Relaxed structures: MoSe2

Biaxial strain was applied to a sheet of MoSe2 in its plane. Positive strain is tensile. Only the atoms relaxed in the strained cells.

A sheet of MoSe2, +1% biaxial strain in its plane, relaxed in PBEsol (GPAW):
3
Lattice="3.2992 0 0 -1.6496 2.8572 0 0 0 16.3179" pbc="T T F"
Se 1.65 0.952 6.506
Mo 0 1.905 8.159
Se 1.65 0.952 9.812

A sheet of MoSe2, +2% biaxial strain in its plane, relaxed in PBEsol (GPAW):
3
Lattice="3.3319 0 0 -1.666 2.8855 0 0 0 16.3179" pbc="T T F"
Se 1.666 0.962 6.518
Mo 0 1.924 8.159
Se 1.666 0.962 9.8

A sheet of MoSe2, +3% biaxial strain in its plane, relaxed in PBEsol (GPAW):
3
Lattice="3.3646 0 0 -1.6823 2.9138 0 0 0 16.3179" pbc="T T F"
Se 1.682 0.971 6.529
Mo 0 1.943 8.159
Se 1.682 0.971 9.789
